Computed properties of Sc3TiPd12 (P-3m1)

Sc3TiPd12 was derived from TiPd3 (P63/mmc) by replacing 75% of the Ti by Zr in an ordered pattern, then replacing Zr by Sc.

The geometry is from r2SCAN (our DFT code, 500 eV cutoff) under symmetry constraints. Values from the hybrid HSE06 (our DFT code) and PBEsol (our DFT code) follow a separate relaxation.

Computing times, on virtual CPUs of a shared AMD EPYC server
Method | k-points | One run
r2SCAN (our DFT code) | 7×7×4 | 99 s on 1 CPU
r2SCAN (VASP) | 7×7×4 | not given
PBEsol (our DFT code) | 7×7×4 | 62 s on 1 CPU
HSE03 (our DFT code) | 7×7×4 | 54 s on 16 CPUs
HSE06 (our DFT code) | 7×7×4 | 46 s on 16 CPUs
One run is the wall time to compute the 16-atom cell from scratch, at fixed geometry with those k-points, plus any analysis of its bands, orbitals and charges, which differs between methods.

HSE06 tends to make a metal's bands too wide and its moments too large, so a GGA is often nearer to measurement. The density of states is a broadened average over interpolated bands, and can be 20% or more from the value at the Fermi level itself.

The crystal is trigonal (P-3m1). Its primitive cell in fractional coordinates:
a, b, c = 5.598, 5.598, 9.131 Å; α, β, γ = 90°, 90°, 120°
Sc 0 0 0
Sc 0.3333 0.6667 0.2485
Sc 0.6667 0.3333 0.7515
Ti 0 0 0.5
Pd 0.5 0 0
Pd 0.5 0.5 0.5
Pd 0 0.5 0
Pd 0.5 0 0.5
Pd 0.5 0.5 0
Pd 0 0.5 0.5
Pd 0.8326 0.6653 0.2544
Pd 0.1674 0.3347 0.7456
Pd 0.1674 0.8326 0.7456
Pd 0.8326 0.1674 0.2544
Pd 0.3347 0.1674 0.2544
Pd 0.6653 0.8326 0.7456

Property | Method and value
Formation energy (eV/atom) | r2SCAN gives −0.815, HSE06 gives −0.958, PBEsol gives −0.800
Volume per atom (Å³) | r2SCAN gives 15.49, HSE06 gives 15.52, PBEsol gives 15.13
Density of states within 0.4 eV of E_F (states/eV per atom) | r2SCAN gives 0.70, HSE06 gives 0.39, PBEsol gives 0.79
Highest phonon at Γ (cm⁻¹) | PBEsol gives 233

It has no band gap in r2SCAN. It has none in HSE03 or HSE06 either.

At 0 K, PBEsol finds no imaginary vibration at the zone centre, though the machine-learned potential SevenNet-0 finds a vibration that is very soft or unstable.